Computed properties of ZnZrCSe (P3m1)

ZnZrCSe was derived from MgZrCSe (P3m1; itself made from InN by substitution) by replacing Mg by Zn.

The geometry is from PBE (VASP, 520 eV cutoff) under symmetry constraints. Single-point runs followed with the hybrid HSE06@PBE (GPAW). Values from r2SCAN+SOC (our DFT code) follow a separate relaxation.

Computing times, on virtual CPUs of a shared Intel Xeon (Granite Rapids) server
Method | k-points | One run
PBE (VASP) | 9×9×5 | not given
r2SCAN+SOC (our DFT code) | 9×9×5 | 1.9 min on 2 CPUs
HSE06@PBE (GPAW) | 5×5×3 | not given
One run is the wall time to compute the 4-atom cell from scratch, at fixed geometry with those k-points, plus any analysis of its bands, orbitals and charges, which differs between methods.

A machine-learned potential finds that this structure, once disturbed, distorts and gains at least 515 meV per atom. The HSE06@PBE k-mesh misses a band edge, which was reached by a step of 0.22 eV along the PBE bands. The formation energy's elemental references include diamond-cubic C. In PBE, the conduction edge lies off the points of symmetry and was only roughly located, which at times puts the electron mass 10% or more off.

Property | PBE | HSE06@PBE | r2SCAN+SOC
Band gap (eV) | 0.63 | 1.22 | 0.79
Formation energy (eV/atom) | 0.011 | n/a | −0.094
Volume per atom (Å³) | 20.03 | n/a | 19.64
Harmonic-mean electron mass (m_e) | 0.994 | n/a | n/a
Highest TO phonon at Γ (cm⁻¹) | 721 | n/a | n/a

In PBE the gap is indirect; the valence edge is mainly Zr d and C p. The machine-learned potential PET-OMAD-S+D3(BJ) disagrees on the volume per atom, giving 17.35 Å³.

At 0 K, PBE finds no imaginary vibration at the zone centre, though the machine-learned potential PET-OMAD-S+D3(BJ) finds it unstable, with imaginary vibration at the zone centre (down to 94i cm⁻¹).

The crystal is trigonal, P3m1 (No. 156), with a = 3.792 Å, c = 6.432 Å. Its sites are C 1a (0, 0, 0.392); Zn 1b (1/3, 2/3, 0.426); Se 1b (1/3, 2/3, 0.858); Zr 1a (0, 0, 0.084). Zr has 1 C at 1.98 and 3 Se at 2.63 Å; Zn has 3 C at 2.20 Å.